Ta2AuMg (P4/mmm)

Ta2AuMg was derived from Ta2AuAl (P4/mmm) by replacing Al by Mg.

How was it computed?
We optimised the atoms and lattice with plane-wave r2SCAN in our DFT code, keeping the symmetry. For comparison we relaxed it with the hybrid HSE06 (our DFT code).

Computing times, on virtual CPUs of a shared AMD EPYC server
Method | k-points | One run
r2SCAN (our DFT code) | 13×13×5 | 35 s on 1 CPU
OFR2 (VASP) | 13×13×5 | not given
rSCAN (VASP) | 13×13×5 | not given
HSE06 (our DFT code) | 11×11×4 | 30 s on 4 CPUs
HSEsol (our DFT code) | 11×11×4 | 32 s on 4 CPUs
One run is the wall time to compute the 4-atom cell from scratch, at fixed geometry with those k-points, plus any analysis of its bands, orbitals and charges, which differs between methods.

The plasma energy is the unscreened one, from the bands' slopes on the Fermi surface, which was sampled on a fine grid of its own, and not on the k-mesh. It is not the plasmon's energy, which is shifted by transitions between bands. Among metals that have been measured, Drude fits to optical data mostly come within 10% of such values for simple and noble metals. They are up to about 40% lower for transition metals and their compounds, and lower still for strongly correlated ones. The mean over directions is a root mean square, and can be far from the value in any one direction: here the values in the basal plane and along c differ by a factor of up to 1.7. Spin-orbit coupling can matter with Au and Ta: in tests on metals with 5d elements, it lowered the plasma energy by 5% typically and 17% at most. The product ρλ of resistivity and mean free path follows from the Fermi surface alone, which was sampled on a fine grid of its own, and not on the k-mesh. It assumes one mean free path λ for all electrons, and gives neither ρ nor λ by itself. The smaller it is, the less resistivity a thin film's or wire's surfaces add. As a guide to real films it is rough: among metals that have been measured, fits to resistivity against thickness match it for some, and are larger for most, at times tenfold. The mean over directions is a harmonic one, and can be far from the value in any one direction: here the values in the basal plane and along c differ by a factor of up to 2.6. Spin-orbit coupling can matter with Au and Ta: in tests on W and Pt, it raised ρλ by 10 to 25%. HSE06 tends to make a metal's bands too wide and its moments too large, so a GGA is often nearer to measurement.

Where are the atoms?
Tetragonal, P4/mmm (No. 123), with a = 2.878 Å, c = 8.697 Å
Mg 1d (1/2, 1/2, 1/2)
Ta 2g (0, 0, 0.241)
Au 1c (1/2, 1/2, 0)

What does the calculation predict?
Formation energy (eV/atom): r2SCAN gives 0.184, HSE06 gives 0.206
Volume per atom (Å³): r2SCAN gives 18.01, HSE06 gives 18.01
Drude plasma energy (mean over directions), in eV: r2SCAN gives 5.52
Resistivity times mean free path, ρλ (mean over directions), in 10⁻¹⁶ Ω m²: r2SCAN gives 9.35

It has no band gap in r2SCAN, and the states at the Fermi level are mainly Ta d. It has none in HSE06 or HSEsol either.

What is known of its stability?
At 0 K, PBEsol in the program VASP finds no imaginary vibration at the zone centre. In r2SCAN it is unstable against its elements.